Relaxed structures: NaNiO2

The amount of N in NaNiO2 was varied, by putting it in place of one O atom in cells of 36, 16 and 8 atoms. In each cell the atoms and the lattice relaxed.

N substituting for O in NaNiO2 (C2/m), 5.56% N, spin-polarized, relaxed in PBEsol (our DFT code):
36
Lattice="-0.7174 4.2651 -5.1778 0.7174 4.2651 5.1778 7.2203 0 -5.1493" pbc="T T T"
O 6.434 1.413 -6.153
O 3.852 2.848 -6.173
O 1.184 4.265 -6.178
O 3.852 5.682 -6.173
O 6.434 7.118 -6.153
N 6.371 4.265 -6.022
Ni 4.629 4.265 -5.172
Ni 7.195 2.864 -5.146
Ni 7.195 5.666 -5.146
O 2.772 4.265 -4.209
O 5.324 2.835 -4.142
O 5.324 5.695 -4.142
Na 6.271 1.43 -2.591
Na 3.603 2.839 -2.568
Na 0.981 4.265 -2.606
Na 6.251 4.265 -2.554
Na 3.603 5.691 -2.568
Na 6.271 7.1 -2.591
O 1.858 2.851 -0.988
O 4.514 4.265 -0.983
O 1.858 5.679 -0.988
Ni 2.649 1.421 0.002
Ni 5.293 2.847 0.014
Ni 2.631 4.265 0.015
Ni 5.293 5.683 0.014
Ni 2.649 7.11 0.002
O 0.785 1.398 0.996
O 3.408 2.837 1
O 0.773 4.265 1.029
O 6.043 4.265 1.02
O 3.408 5.694 1
O 0.785 7.132 0.996
Na 1.67 2.84 2.595
Na 4.333 4.265 2.596
Na 1.67 5.691 2.595
Ni 0.717 4.265 5.172

N substituting for O in NaNiO2 (C2/m), 12.5% N, spin-polarized, relaxed in PBEsol (our DFT code):
16
Lattice="0 -5.8559 0 -5.0832 -2.928 -0.0837 -3.2947 0 -5.2469" pbc="T T T"
Ni -3.295 -5.856 -5.245
O -7.556 -7.354 -4.321
O -5.02 -5.856 -4.268
O -7.556 -4.358 -4.321
O -4.995 -2.928 -4.322
Na -4.198 -4.375 -2.688
Na -6.708 -2.928 -2.73
Na -4.198 -1.481 -2.688
Na -1.647 -2.928 -2.606
O -3.368 -2.928 -1.061
O -0.819 -4.432 -1.007
O -0.819 -1.424 -1.007
N -3.382 -5.856 -0.933
Ni -2.557 -7.294 -0.054
Ni -5.05 -5.856 -0.094
Ni -2.557 -4.418 -0.054

N substituting for O in NaNiO2 (C2/m), 25% N, spin-polarized, relaxed in PBEsol (our DFT code):
8
Lattice="0 -2.9019 0 2.5252 1.451 0.0412 1.4973 0 10.5043" pbc="T T T"
O 0.813 -1.451 0.986
Na 1.63 0 2.615
N 2.446 -1.451 4.362
Ni 0.748 -1.451 5.248
O 1.575 0 6.29
Na 2.394 -1.451 7.888
O 3.21 0 9.52
Ni 1.498 0 10.484

N substituting for O in NaNiO2 (C2/m), 25% N, spin-polarized, relaxed in PBE (VASP):
8
Lattice="0 -2.9222 0 2.5814 1.4611 0.0348 1.5019 0 10.6424" pbc="T T T"
O 0.788 -1.461 1.008
Na 1.633 0 2.645
N 2.483 -1.461 4.412
Ni 0.75 -1.461 5.317
O 1.601 0 6.371
Na 2.45 -1.461 7.985
O 3.295 0 9.633
Ni 1.502 0 10.623

N substituting for O in NaNiO2 (C2/m), 25% N, spin-polarized, relaxed in r2SCAN (our DFT code):
8
Lattice="0 -2.8476 0 2.557 1.4238 0.0237 1.4424 0 10.5502" pbc="T T T"
O 0.718 -1.424 1.016
Na 1.57 0 2.614
N 2.429 -1.424 4.359
Ni 3.277 0 5.302
O 1.572 0 6.322
Na 2.429 -1.424 7.914
O 3.281 0 9.515
Ni 1.442 0 10.528
